Computed properties of TlGeI3 (P21/m)

TlGeI3 was built from RbGeI3 (P21/m; itself made from RbGeCl3 by substitution) by replacing Rb by Tl.

PBE: plane-wave DFT (GPAW), gave the structure
HSE06@PBE: hybrid DFT (GPAW), at the PBE geometry
PET-OMat-S: machine-learned potential, relaxed for itself

Computing times, on virtual CPUs of a shared server
Method | k-points | One run
PBE (GPAW) | 4×3×3 | 3.1 min on 2 CPUs
SCAN (VASP) | 4×3×3 | not given
HSE06@PBE (GPAW) | 2×2×2 | 83 s on 4 CPUs
PET-OMat-S | n/a | under 1 s on 1 CPU
One run is the wall time to compute the 10-atom cell from scratch, at fixed geometry with those k-points, plus any analysis of its bands, orbitals and charges, which differs between methods.

The HSE06@PBE k-mesh misses a band edge, which was reached by a step of 0.23 eV along the PBE bands. Spin-orbit coupling is left out of the properties listed below, though the crystal holds I and Tl. The formation energy's elemental references include the I2 molecule. In PBE, the conduction edge lies off the points of symmetry and was only roughly located, which at times puts the electron mass 10% or more off. In PBE, the valence edge lies off the points of symmetry and was only roughly located, which at times puts the hole mass 10% or more off.

Property | Method and value
Band gap (eV) | PBE gives 1.94, HSE06@PBE gives 2.58
Formation energy (eV/atom) | PBE gives −0.567, PET-OMat-S gives −0.569
Volume per atom (Å³) | PBE gives 42.21, PET-OMat-S gives 42.22
Bulk modulus (GPa) | PET-OMat-S gives 8
Harmonic-mean electron mass (m_e) | PBE gives 0.366
Harmonic-mean hole mass (m_e) | PBE gives 1.04

In PBE the gap is indirect; the valence edge is mainly I p and Ge s. Local-orbital PBEsol in the program SIESTA disagrees on the volume per atom, giving 37.90 Å³.

At 0 K, PET-OMat-S finds a vibration that is very soft or unstable.

The crystal is monoclinic (P21/m). Its primitive cell in POSCAR format:
TlGeI3
1.0
6.1827 0 -0.2392
0 8.584 0
-2.5877 0 8.0536
Ge Tl I
2 2 6
Direct
0.9777 0.25 0.0292
0.0223 0.75 0.9708
0.3008 0.25 0.6376
0.6992 0.75 0.3624
0.5507 0.25 0.0599
0.4493 0.75 0.9401
0.862 0.4852 0.7277
0.138 0.9852 0.2723
0.862 0.0148 0.7277
0.138 0.5148 0.2723